Crystal record: CaRhPtGa2 (P4/nmm)

The starting structure is a calculated one from the Open Quantum Materials Database.

r2SCAN: meta-GGA DFT (VASP), gave the structure
HSE06: hybrid DFT (VASP), at the r2SCAN geometry
PBEsol: plane-wave DFT (GPAW), relaxed for itself
MACE-MPA-0: machine-learned potential, relaxed for itself

Computing times, on virtual CPUs of a shared Intel Xeon server
Method | k-points | One run
r2SCAN (VASP) | 8×8×3 | not given
r2SCAN (GPAW) | 8×8×3 | 98 s on 8 CPUs
PBEsol (GPAW) | 8×8×3 | 2.1 min on 2 CPUs
v2-sregTM (VASP) | 8×8×3 | not given
r2SCAN+rVV10 (VASP) | 8×8×3 | not given
HSE06 (VASP) | 8×8×4 | not given
MACE-MPA-0 | n/a | under 1 s on 1 CPU
PBEsol+DMFT (w2dynamics) | 8×8×4 | not given
One run is the wall time to compute the 10-atom cell from scratch, at fixed geometry with those k-points, plus any analysis of its bands, orbitals and charges, which differs between methods. HSE06 (VASP) takes its exact exchange from every second k-point along each axis. DMFT's k-points and times are for primitive cells, which can have fewer atoms, and one run covers its bands and all the iterations of its loop.

HSE06 tends to make a metal's bands too wide and its moments too large, so a GGA is often nearer to measurement. The density of states is a broadened average over interpolated bands, and can be 20% or more from the value at the Fermi level itself.

Property | r2SCAN | HSE06 | PBEsol | MACE-MPA-0
Formation energy (eV/atom) | −0.898 | n/a | −0.804 | −0.828
Volume per atom (Å³) | 18.46 | n/a | 18.33 | 18.91
Bulk modulus (GPa) | n/a | n/a | 117 | 85
Density of states at E_F (states/eV per atom) | 0.34 | 0.27 | 0.35 | n/a
Shear modulus (GPa) | n/a | n/a | 29 | 24
Debye temperature from elasticity (K) | n/a | n/a | 233 | 214
Highest phonon at Γ (cm⁻¹) | n/a | n/a | 257 | 206

It has no band gap in r2SCAN. It has none in HSE06 either. With 10×10×4 k-points in place of 8×8×3, r2SCAN gives a density of states at E_F of 0.38 states/eV per atom. Dynamical mean-field theory (PBEsol+DMFT in w2dynamics; U = 4.5 eV and J = 0.67 eV on Rh d) describes the paramagnet at 600 K. Such results depend on U and J. The paramagnet is a Fermi liquid. It has a mass enhancement of 1.0 and no large unscreened d moment.

At 0 K, PBEsol finds no imaginary vibration at the zone centre.

{"space_group": "P4/nmm (No. 129, origin choice 1)", "abc_angstrom": [4.28, 4.28, 10.077], "angles": [90, 90, 90], "sites": [["Ca", "2c", 0.5, 0, 0.2368], ["Ga", "2b", 0, 0, 0.5], ["Ga", "2c", 0, 0.5, 0.1198], ["Rh", "2a", 0, 0, 0], ["Pt", "2c", 0, 0.5, 0.3672]]}